Relaxed structures: C24H10F24N10Rh2

In C24H10F24N10Rh2, every Rh atom was replaced by Co or Ir. Each began in the structure of C24H10F24N10Rh2, and the atoms and the lattice relaxed within its symmetry.

C24H10F24N10Co2 (P-1), relaxed in r2SCAN+rVV10:
{"group": "P-1", "cell": {"a": 9.115, "b": 9.12, "c": 10.414, "alpha": 109.38, "beta": 102.46, "gamma": 92.32}, "sites": [["C", "2i", 0.0607, 0.1355, 0.3634], ["C", "2i", 0.1414, 0.8418, 0.9568], ["C", "2i", 0.1523, 0.2042, 0.6311], ["C", "2i", 0.1681, 0.1417, 0.4943], ["C", "2i", 0.2018, 0.5891, 0.2109], ["C", "2i", 0.2521, 0.899, 0.089], ["C", "2i", 0.2843, 0.1776, 0.7117], ["C", "2i", 0.2895, 0.652, 0.3598], ["C", "2i", 0.3048, 0.5806, 0.4603], ["C", "2i", 0.3278, 0.2145, 0.8663], ["C", "2i", 0.4033, 0.6884, 0.5781], ["C", "2i", 0.4576, 0.6761, 0.7191], ["Co", "2i", 0.4423, 0.9817, 0.39], ["F", "2i", 0.0303, 0.9911, 0.2648], ["F", "2i", 0.0718, 0.8185, 0.6112], ["F", "2i", 0.097, 0.6821, 0.1811], ["F", "2i", 0.1133, 0.2299, 0.3026], ["F", "2i", 0.1262, 0.448, 0.1815], ["F", "2i", 0.2092, 0.2589, 0.9214], ["F", "2i", 0.2898, 0.5743, 0.1205], ["F", "2i", 0.3703, 0.089, 0.8993], ["F", "2i", 0.3914, 0.2914, 0.2323], ["F", "2i", 0.397, 0.7751, 0.8163], ["F", "2i", 0.4182, 0.5303, 0.7146], ["F", "2i", 0.4428, 0.3299, 0.9324], ["H", "2i", 0.0282, 0.844, 0.9758], ["H", "2i", 0.0581, 0.2568, 0.6665], ["H", "2i", 0.1554, 0.7213, 0.8993], ["H", "2i", 0.1557, 0.9139, 0.8945], ["H", "2i", 0.254, 0.4669, 0.4485], ["N", "2i", 0.3014, 0.0835, 0.4945], ["N", "2i", 0.3351, 0.9419, 0.1978], ["N", "2i", 0.3719, 0.1055, 0.6274], ["N", "2i", 0.3734, 0.7929, 0.4156], ["N", "2i", 0.4428, 0.8151, 0.5488]]}

C24H10F24N10Ir2 (P-1), relaxed in r2SCAN+rVV10:
{"group": "P-1", "cell": {"a": 9.198, "b": 9.255, "c": 10.462, "alpha": 101.36, "beta": 108.86, "gamma": 92.22}, "sites": [["C", "2i", 0.1072, 0.7583, 0.9288], ["C", "2i", 0.1387, 0.0583, 0.3729], ["C", "2i", 0.1452, 0.1627, 0.5021], ["C", "2i", 0.1652, 0.8673, 0.0573], ["C", "2i", 0.1807, 0.2763, 0.7162], ["C", "2i", 0.207, 0.1467, 0.6379], ["C", "2i", 0.2163, 0.3196, 0.8689], ["C", "2i", 0.3198, 0.5983, 0.4196], ["C", "2i", 0.3303, 0.5446, 0.2795], ["C", "2i", 0.3551, 0.7083, 0.6349], ["C", "2i", 0.4143, 0.7916, 0.7819], ["C", "2i", 0.426, 0.6934, 0.5347], ["F", "2i", 0.0014, 0.9609, 0.7259], ["F", "2i", 0.0918, 0.3623, 0.9012], ["F", "2i", 0.1741, 0.9243, 0.3973], ["F", "2i", 0.2304, 0.6039, 0.1832], ["F", "2i", 0.2397, 0.1052, 0.3162], ["F", "2i", 0.2607, 0.2034, 0.9262], ["F", "2i", 0.2988, 0.3966, 0.2352], ["F", "2i", 0.3185, 0.8913, 0.8104], ["F", "2i", 0.3295, 0.4319, 0.9308], ["F", "2i", 0.4298, 0.7026, 0.8711], ["F", "2i", 0.448, 0.1317, 0.189], ["F", "2i", 0.4732, 0.5822, 0.2799], ["H", "2i", 0.0994, 0.8509, 0.1241], ["H", "2i", 0.1563, 0.9784, 0.0367], ["H", "2i", 0.2586, 0.0536, 0.6741], ["H", "2i", 0.2865, 0.8568, 0.1101], ["H", "2i", 0.4618, 0.2577, 0.4553], ["Ir", "2i", 0.0193, 0.5607, 0.6172], ["N", "2i", 0.0638, 0.6763, 0.8229], ["N", "2i", 0.0877, 0.2937, 0.4997], ["N", "2i", 0.1096, 0.3635, 0.6324], ["N", "2i", 0.1944, 0.5595, 0.4494], ["N", "2i", 0.2163, 0.6278, 0.5826]]}
